Relaxed structures: BiTe

Biaxial strain was applied to BiTe in the (001) plane. Positive strain is tensile. The atoms and the rest of the lattice relaxed, so that the only stress is the imposed one.

BiTe (Fm-3m), relaxed in WC (Quantum ESPRESSO):
{"group": "Fm-3m", "cell": {"a": 6.394}, "sites": [["Bi", "4a", 0, 0, 0], ["Te", "4b", 0, 0, 0.5]]}

BiTe (Fm-3m), relaxed in OFR2 (VASP):
{"group": "Fm-3m", "cell": {"a": 6.396}, "sites": [["Bi", "4a", 0, 0, 0], ["Te", "4b", 0, 0, 0.5]]}

BiTe (Fm-3m), relaxed in r2SCAN+D3(BJ) (GPAW):
{"group": "Fm-3m", "cell": {"a": 6.423}, "sites": [["Bi", "4a", 0, 0, 0], ["Te", "4b", 0, 0, 0.5]]}

BiTe (Fm-3m), -1.5% biaxial strain in the (001) plane, relaxed in r2SCAN (VASP):
{"group": "I4/mmm", "cell": {"a": 4.505, "c": 6.503}, "sites": [["Bi", "2a", 0, 0, 0], ["Te", "2b", 0, 0, 0.5]]}

BiTe (Fm-3m), -1.5% biaxial strain in the (001) plane, relaxed in PBEsol (GPAW):
{"group": "I4/mmm", "cell": {"a": 4.448, "c": 6.415}, "sites": [["Bi", "2a", 0, 0, 0], ["Te", "2b", 0, 0, 0.5]]}

BiTe (Fm-3m), -1.5% biaxial strain in the (001) plane, relaxed in WC (Quantum ESPRESSO):
{"group": "I4/mmm", "cell": {"a": 4.454, "c": 6.425}, "sites": [["Bi", "2a", 0, 0, 0], ["Te", "2b", 0, 0, 0.5]]}

BiTe (Fm-3m), -1.5% biaxial strain in the (001) plane, relaxed in OFR2 (VASP):
{"group": "I4/mmm", "cell": {"a": 4.455, "c": 6.43}, "sites": [["Bi", "2a", 0, 0, 0], ["Te", "2b", 0, 0, 0.5]]}

BiTe (Fm-3m), -1.5% biaxial strain in the (001) plane, relaxed in r2SCAN+D3(BJ) (GPAW):
{"group": "I4/mmm", "cell": {"a": 4.474, "c": 6.462}, "sites": [["Bi", "2a", 0, 0, 0], ["Te", "2b", 0, 0, 0.5]]}

BiTe (Fm-3m), -0.75% biaxial strain in the (001) plane, relaxed in r2SCAN (VASP):
{"group": "I4/mmm", "cell": {"a": 4.539, "c": 6.482}, "sites": [["Bi", "2a", 0, 0, 0], ["Te", "2b", 0, 0, 0.5]]}

BiTe (Fm-3m), -0.75% biaxial strain in the (001) plane, relaxed in PBEsol (GPAW):
{"group": "I4/mmm", "cell": {"a": 4.482, "c": 6.396}, "sites": [["Bi", "2a", 0, 0, 0], ["Te", "2b", 0, 0, 0.5]]}

BiTe (Fm-3m), -0.75% biaxial strain in the (001) plane, relaxed in WC (Quantum ESPRESSO):
{"group": "I4/mmm", "cell": {"a": 4.487, "c": 6.407}, "sites": [["Bi", "2a", 0, 0, 0], ["Te", "2b", 0, 0, 0.5]]}

BiTe (Fm-3m), -0.75% biaxial strain in the (001) plane, relaxed in OFR2 (VASP):
{"group": "I4/mmm", "cell": {"a": 4.489, "c": 6.41}, "sites": [["Bi", "2a", 0, 0, 0], ["Te", "2b", 0, 0, 0.5]]}

BiTe (Fm-3m), -0.75% biaxial strain in the (001) plane, relaxed in r2SCAN+D3(BJ) (GPAW):
{"group": "I4/mmm", "cell": {"a": 4.508, "c": 6.441}, "sites": [["Bi", "2a", 0, 0, 0], ["Te", "2b", 0, 0, 0.5]]}

BiTe (Fm-3m), +0.75% biaxial strain in the (001) plane, relaxed in r2SCAN (VASP):
{"group": "I4/mmm", "cell": {"a": 4.608, "c": 6.452}, "sites": [["Bi", "2a", 0, 0, 0], ["Te", "2b", 0, 0, 0.5]]}

BiTe (Fm-3m), +0.75% biaxial strain in the (001) plane, relaxed in PBEsol (GPAW):
{"group": "I4/mmm", "cell": {"a": 4.55, "c": 6.374}, "sites": [["Bi", "2a", 0, 0, 0], ["Te", "2b", 0, 0, 0.5]]}

BiTe (Fm-3m), +0.75% biaxial strain in the (001) plane, relaxed in WC (Quantum ESPRESSO):
{"group": "I4/mmm", "cell": {"a": 4.555, "c": 6.382}, "sites": [["Bi", "2a", 0, 0, 0], ["Te", "2b", 0, 0, 0.5]]}

BiTe (Fm-3m), +0.75% biaxial strain in the (001) plane, relaxed in OFR2 (VASP):
{"group": "I4/mmm", "cell": {"a": 4.557, "c": 6.381}, "sites": [["Bi", "2a", 0, 0, 0], ["Te", "2b", 0, 0, 0.5]]}

BiTe (Fm-3m), +0.75% biaxial strain in the (001) plane, relaxed in r2SCAN+D3(BJ) (GPAW):
{"group": "I4/mmm", "cell": {"a": 4.576, "c": 6.408}, "sites": [["Bi", "2a", 0, 0, 0], ["Te", "2b", 0, 0, 0.5]]}

BiTe (Fm-3m), +1.5% biaxial strain in the (001) plane, relaxed in r2SCAN (VASP):
{"group": "I4/mmm", "cell": {"a": 4.642, "c": 6.437}, "sites": [["Bi", "2a", 0, 0, 0], ["Te", "2b", 0, 0, 0.5]]}

BiTe (Fm-3m), +1.5% biaxial strain in the (001) plane, relaxed in PBEsol (GPAW):
{"group": "I4/mmm", "cell": {"a": 4.583, "c": 6.36}, "sites": [["Bi", "2a", 0, 0, 0], ["Te", "2b", 0, 0, 0.5]]}

BiTe (Fm-3m), +1.5% biaxial strain in the (001) plane, relaxed in WC (Quantum ESPRESSO):
{"group": "I4/mmm", "cell": {"a": 4.589, "c": 6.369}, "sites": [["Bi", "2a", 0, 0, 0], ["Te", "2b", 0, 0, 0.5]]}

BiTe (Fm-3m), +1.5% biaxial strain in the (001) plane, relaxed in OFR2 (VASP):
{"group": "I4/mmm", "cell": {"a": 4.591, "c": 6.365}, "sites": [["Bi", "2a", 0, 0, 0], ["Te", "2b", 0, 0, 0.5]]}

BiTe (Fm-3m), +1.5% biaxial strain in the (001) plane, relaxed in r2SCAN+D3(BJ) (GPAW):
{"group": "I4/mmm", "cell": {"a": 4.61, "c": 6.392}, "sites": [["Bi", "2a", 0, 0, 0], ["Te", "2b", 0, 0, 0.5]]}

BiTe (Fm-3m), +1.5% biaxial strain in the (001) plane, other dimensions held, relaxed in r2SCAN (VASP):
{"group": "I4/mmm", "cell": {"a": 4.642, "c": 6.468}, "sites": [["Bi", "2a", 0, 0, 0], ["Te", "2b", 0, 0, 0.5]]}

BiTe (Fm-3m), +1.5% biaxial strain in the (001) plane, other dimensions held, relaxed in PBEsol (GPAW):
{"group": "I4/mmm", "cell": {"a": 4.583, "c": 6.386}, "sites": [["Bi", "2a", 0, 0, 0], ["Te", "2b", 0, 0, 0.5]]}

BiTe (Fm-3m), +1.5% biaxial strain in the (001) plane, other dimensions held, relaxed in WC (Quantum ESPRESSO):
{"group": "I4/mmm", "cell": {"a": 4.589, "c": 6.394}, "sites": [["Bi", "2a", 0, 0, 0], ["Te", "2b", 0, 0, 0.5]]}

BiTe (Fm-3m), +1.5% biaxial strain in the (001) plane, other dimensions held, relaxed in OFR2 (VASP):
{"group": "I4/mmm", "cell": {"a": 4.591, "c": 6.396}, "sites": [["Bi", "2a", 0, 0, 0], ["Te", "2b", 0, 0, 0.5]]}

BiTe (Fm-3m), +1.5% biaxial strain in the (001) plane, other dimensions held, relaxed in r2SCAN+D3(BJ) (GPAW):
{"group": "I4/mmm", "cell": {"a": 4.61, "c": 6.424}, "sites": [["Bi", "2a", 0, 0, 0], ["Te", "2b", 0, 0, 0.5]]}
